Crystal record: Ga4Al2PBi3Sb2 (P1)

Ga4Al2PBi3Sb2 was built from Ga4Al2PAs5 (R3; itself made from GaAs by substitution) by replacing As by Sb, then replacing 60% of the Sb by Bi in an ordered pattern.

We optimised the atoms and lattice with plane-wave r2SCAN in VASP. We then ran the hybrid revPBE0 (VASP) on the result. For comparison we relaxed it with PBEsol (VASP) and the machine-learned potential PET-OMat-S.

Computing times, on virtual CPUs of a shared Intel Xeon server
Method | k-points | One run
r2SCAN (VASP) | 6×6×6 | 9 min on 16 CPUs
PBEsol (VASP) | 6×6×6 | 3.8 min on 16 CPUs
revPBE0 (VASP) | 2×2×2 | 22 min on 16 CPUs
PET-OMat-S | n/a | under 1 s on 1 CPU
One run is the wall time to compute the 12-atom cell from scratch, at fixed geometry with those k-points, plus any analysis of its bands, orbitals and charges, which differs between methods. Semilocal runs correct the energies, forces and stresses of revPBE0 (VASP) for a coarse k-mesh, and a single run's time leaves them out.

Spin-orbit coupling is left out of the properties listed below, though the crystal holds Bi and Sb. The formation energy's elemental references include orthorhombic P. revPBE0 is a global hybrid on revPBE. revPBE0 typically makes a semiconductor's gap 0.6 eV too wide.

The crystal is triclinic (P1). Its primitive cell in extended XYZ format, in Å:
12
Lattice="-3.753 7.1233 2.1665 3.732 7.1121 2.167 -0.0109 7.1127 -4.3174" pbc="T T T"
Al 0.007 17.968 0.059
Al -0.051 3.467 0.02
P -0.019 8.018 -0.015
Ga -1.197 7.122 -1.924
Ga 0.001 10.479 -0.032
Ga -1.088 7.169 1.981
Ga 2.239 7.181 -0.061
Sb -1.184 11.598 -2.142
Sb 2.44 11.555 0.078
Bi -1.294 11.571 2.112
Bi -0.012 15.231 0.005
Bi -0.009 0.761 0.003

Method | Band gap (eV) | Formation energy (eV/atom) | Volume per atom (Å³) | Bulk modulus (GPa)
r2SCAN | 0.00 | −0.123 | 28.78 | n/a
revPBE0 | 0.69 | n/a | n/a | n/a
PBEsol | 0.00 | −0.025 | 28.47 | n/a
PET-OMat-S | n/a | −0.050 | 30.04 | 43

It has no band gap in r2SCAN.

At 0 K, PET-OMat-S finds no imaginary vibration at the zone centre.